Relaxed structures: Ga4AlP5

In Ga4AlP5, every P atom was replaced by N or Sb. Each began in the structure of Ga4AlP5, and the atoms and the lattice relaxed within its symmetry.

Ga4AlP5 (I-4m2), relaxed in AM05 (VASP):
{"group": "I-4m2", "cell": {"a": 3.856, "c": 27.209}, "sites": [["Al", "2a", 0, 0, 0], ["Ga", "4e", 0, 0, 0.2001], ["Ga", "4e", 0, 0, 0.3996], ["P", "2d", 0, 0.5, 0.75], ["P", "4f", 0, 0.5, 0.1503], ["P", "4f", 0, 0.5, 0.5503]]}

Ga4AlP5 (I-4m2), relaxed in optB88-vdW (CP2K):
{"group": "I-4m2", "cell": {"a": 3.907, "c": 27.513}, "sites": [["Al", "2a", 0, 0, 0], ["Ga", "4e", 0, 0, 0.1999], ["Ga", "4e", 0, 0, 0.4003], ["P", "2d", 0, 0.5, 0.75], ["P", "4f", 0, 0.5, 0.1498], ["P", "4f", 0, 0.5, 0.5493]]}

Ga4AlN5 (I-4m2), relaxed in r2SCAN (our DFT code):
{"group": "I-4m2", "cell": {"a": 3.164, "c": 22.332}, "sites": [["Al", "2a", 0, 0, 0], ["Ga", "4e", 0, 0, 0.1994], ["Ga", "4e", 0, 0, 0.402], ["N", "2d", 0, 0.5, 0.75], ["N", "4f", 0, 0.5, 0.1488], ["N", "4f", 0, 0.5, 0.5469]]}

Ga4AlN5 (I-4m2), relaxed in PBEsol (our DFT code):
{"group": "I-4m2", "cell": {"a": 3.166, "c": 22.333}, "sites": [["Al", "2a", 0, 0, 0], ["Ga", "4e", 0, 0, 0.1994], ["Ga", "4e", 0, 0, 0.4019], ["N", "2d", 0, 0.5, 0.75], ["N", "4f", 0, 0.5, 0.1488], ["N", "4f", 0, 0.5, 0.547]]}

Ga4AlN5 (I-4m2), relaxed in AM05 (VASP):
{"group": "I-4m2", "cell": {"a": 3.164, "c": 22.315}, "sites": [["Al", "2a", 0, 0, 0], ["Ga", "4e", 0, 0, 0.1994], ["Ga", "4e", 0, 0, 0.4018], ["N", "2d", 0, 0.5, 0.75], ["N", "4f", 0, 0.5, 0.1489], ["N", "4f", 0, 0.5, 0.5472]]}

Ga4AlN5 (I-4m2), relaxed in optB88-vdW (CP2K):
{"group": "I-4m2", "cell": {"a": 3.206, "c": 22.594}, "sites": [["Al", "2a", 0, 0, 0], ["Ga", "4e", 0, 0, 0.199], ["Ga", "4e", 0, 0, 0.4026], ["N", "2d", 0, 0.5, 0.75], ["N", "4f", 0, 0.5, 0.1482], ["N", "4f", 0, 0.5, 0.5459]]}

Ga4AlSb5 (I-4m2), relaxed in r2SCAN (our DFT code):
{"group": "I-4m2", "cell": {"a": 4.349, "c": 30.634}, "sites": [["Al", "2a", 0, 0, 0], ["Ga", "4e", 0, 0, 0.2001], ["Ga", "4e", 0, 0, 0.3995], ["Sb", "2d", 0, 0.5, 0.75], ["Sb", "4f", 0, 0.5, 0.1503], ["Sb", "4f", 0, 0.5, 0.5505]]}

Ga4AlSb5 (I-4m2), relaxed in PBEsol (our DFT code):
{"group": "I-4m2", "cell": {"a": 4.336, "c": 30.492}, "sites": [["Al", "2a", 0, 0, 0], ["Ga", "4e", 0, 0, 0.2002], ["Ga", "4e", 0, 0, 0.3995], ["Sb", "2d", 0, 0.5, 0.75], ["Sb", "4f", 0, 0.5, 0.1503], ["Sb", "4f", 0, 0.5, 0.5506]]}

Ga4AlSb5 (I-4m2), relaxed in AM05 (VASP):
{"group": "I-4m2", "cell": {"a": 4.349, "c": 30.593}, "sites": [["Al", "2a", 0, 0, 0], ["Ga", "4e", 0, 0, 0.2002], ["Ga", "4e", 0, 0, 0.3994], ["Sb", "2d", 0, 0.5, 0.75], ["Sb", "4f", 0, 0.5, 0.1504], ["Sb", "4f", 0, 0.5, 0.5506]]}

Ga4AlSb5 (I-4m2), relaxed in optB88-vdW (CP2K):
{"group": "I-4m2", "cell": {"a": 4.428, "c": 31.077}, "sites": [["Al", "2a", 0, 0, 0], ["Ga", "4e", 0, 0, 0.1999], ["Ga", "4e", 0, 0, 0.4001], ["Sb", "2d", 0, 0.5, 0.75], ["Sb", "4f", 0, 0.5, 0.1499], ["Sb", "4f", 0, 0.5, 0.5497]]}
